Relaxed structures: SnZnS2

The amount of In in a sheet of SnZnS2 was varied, by putting it in place of one Sn atom in cells of 36 and 16 atoms. In each cell the atoms and the in-plane lattice relaxed.

A sheet of SnZnS2, relaxed in PBE (VASP):
4
Lattice="3.8672 0 0 -1.9336 3.3491 0 0 0 17.7792" pbc="T T F"
S 0 0 6.501
Zn 0 2.233 6.852
Sn 0 2.233 9.938
S 0 0 11.335

A sheet of SnZnS2, relaxed in PBE+D3(BJ) (SIESTA):
4
Lattice="3.8501 0 0 -1.9251 3.3343 0 0 0 17.7792" pbc="T T F"
S 0 0 6.499
Zn 0 2.223 6.974
Sn 0 2.223 9.86
S 0 0 11.293

In substituting for Sn in a sheet of SnZnS2, 11.1% In, spin-polarized, relaxed in PBE (VASP):
36
Lattice="11.6019 0 0 -5.801 10.0476 0 0 0 17.7792" pbc="T T F"
S 3.867 0 6.424
S 7.735 0 6.424
S 5.801 3.356 6.404
S 0 6.698 6.424
S 3.874 6.695 6.404
S 7.728 6.695 6.404
S 0 0.003 6.724
S -1.931 3.348 6.724
S 1.931 3.348 6.724
Zn 0 8.931 6.794
Zn 3.899 2.22 6.867
Zn 7.703 2.22 6.867
Zn -1.939 5.616 6.867
Zn 1.939 5.616 6.867
Zn 5.801 5.582 6.854
Zn -3.84 8.91 6.867
Zn 3.84 8.91 6.867
Zn 0 2.233 7.109
Sn 3.907 2.22 9.902
Sn 7.695 2.22 9.902
Sn -1.942 5.623 9.902
Sn 1.942 5.623 9.902
Sn 5.801 5.582 9.929
Sn -3.837 8.903 9.902
Sn 0 8.931 9.927
Sn 3.837 8.903 9.902
In 0 2.233 10.05
S 3.869 -0.001 11.325
S 7.733 -0.001 11.325
S 2.003 3.389 11.251
S 5.801 3.363 11.325
S 9.599 3.389 11.251
S 0 6.7 11.325
S 3.879 6.691 11.325
S 7.723 6.691 11.325
S 5.801 9.967 11.251

In substituting for Sn in a sheet of SnZnS2, 11.1% In, spin-polarized, relaxed in PBE+D3(BJ) (SIESTA):
36
Lattice="11.5406 0 0 -5.7703 9.9944 0 0 0 17.7792" pbc="T T F"
S 5.77 3.355 6.373
S 0 6.669 6.354
S 3.867 6.651 6.373
S 7.674 6.651 6.373
S -1.919 9.992 6.354
S 1.919 9.992 6.354
S 1.939 3.341 6.828
S 9.601 3.341 6.828
S 5.77 9.976 6.828
Zn 0 8.884 6.911
Zn 3.915 2.185 6.965
Zn 7.626 2.185 6.965
Zn -1.926 5.63 6.965
Zn 1.926 5.63 6.965
Zn 5.77 5.552 7.025
Zn -3.781 8.843 6.965
Zn 3.781 8.843 6.965
Zn 0 2.221 7.157
Sn 3.881 2.208 9.835
Sn 7.66 2.208 9.835
Sn -1.929 5.588 9.835
Sn 1.929 5.588 9.835
Sn -3.819 8.861 9.835
Sn 0 8.884 9.84
Sn 3.819 8.861 9.835
Sn 5.77 5.552 9.866
In 0 2.221 9.957
S 1.997 3.374 11.226
S 9.543 3.374 11.226
S 5.77 9.909 11.226
S 5.77 3.352 11.289
S 0 6.678 11.29
S 3.864 6.653 11.289
S 7.676 6.653 11.289
S -1.91 9.987 11.29
S 1.91 9.987 11.29

In substituting for Sn in a sheet of SnZnS2, 25% In, spin-polarized, relaxed in PBE (VASP):
16
Lattice="7.7449 0 0 -3.8724 6.7073 0 0 0 17.7792" pbc="T T F"
S 3.872 0 6.291
S 0 0.006 6.63
S -1.931 3.351 6.63
S 1.931 3.351 6.63
Zn 3.872 2.19 6.903
Zn -1.897 5.612 6.903
Zn 1.897 5.612 6.903
Zn 0 2.236 7.047
Sn 3.872 2.193 9.87
Sn -1.899 5.611 9.87
Sn 1.899 5.611 9.87
In 0 2.236 9.977
S 1.987 3.383 11.213
S 5.758 3.383 11.213
S 3.872 6.648 11.213
S 3.872 0 11.34

In substituting for Sn in a sheet of SnZnS2, 25% In, spin-polarized, relaxed in PBE+D3(BJ) (SIESTA):
16
Lattice="7.7016 0 0 -3.8508 6.6698 0 0 0 17.7792" pbc="T T F"
S 3.851 0 6.22
S -1.926 3.335 6.63
S 1.926 3.335 6.63
S -3.851 6.669 6.63
Zn 3.851 2.147 6.995
Zn -1.86 5.596 6.995
Zn 1.86 5.596 6.995
Zn 0 2.223 7.103
Sn 3.851 2.18 9.829
Sn -1.888 5.58 9.829
Sn 1.888 5.58 9.829
In 0 2.223 9.887
S 1.97 3.361 11.199
S 5.731 3.361 11.199
S 3.851 6.618 11.199
S 3.851 0 11.338
